Crystal record: SnCd5O6 (P31m)

SnCd5O6 was derived from MgZn5O6 (P31m; itself made from ZnO by substitution) by replacing Zn by Cd, then replacing Mg by Sn.

Quantum ESPRESSO relaxed the cell in PBEsol, with GBRV 1.5 ultrasoft PBEsol pseudopotentials, cutoffs of 60 Ry for the orbitals and 480 Ry for the density, and Gaussian smearing of 0.1 eV. A copy was also relaxed with the machine-learned potential MACE-MPA-0.

Computing times, on virtual CPUs of a shared server
Method | k-points | One run
PBEsol (Quantum ESPRESSO) | 6×6×6 | 2.7 min on 8 CPUs
revTPSS (VASP) | 6×6×6 | not given
MACE-MPA-0 | n/a | under 1 s on 1 CPU
One run is the wall time to compute the 12-atom cell from scratch, at fixed geometry with those k-points, plus any analysis of its bands, orbitals and charges, which differs between methods.

The density of states is a broadened average over interpolated bands, and can be 20% or more from the value at the Fermi level itself.

The crystal is trigonal, P31m (No. 157), with a = 6.253 Å, c = 5.771 Å. Its sites are O 3c (0, 0.6803, 0.889), 2b (1/3, 2/3, 0.389), 1a (0, 0, 0.340); Sn 1a (0, 0, 0.985); Cd 3c (0, 0.6699, 0.498), 2b (1/3, 2/3, 0.008).

Method | Formation energy (eV/atom) | Volume per atom (Å³) | Bulk modulus (GPa) | Density of states within 0.4 eV of E_F (states/eV per atom)
PBEsol | −1.054 | 16.28 | n/a | 0.11
MACE-MPA-0 | −1.182 | 17.35 | 83 | n/a

It has no band gap in PBEsol.

At 0 K, MACE-MPA-0 finds no imaginary vibration at the zone centre.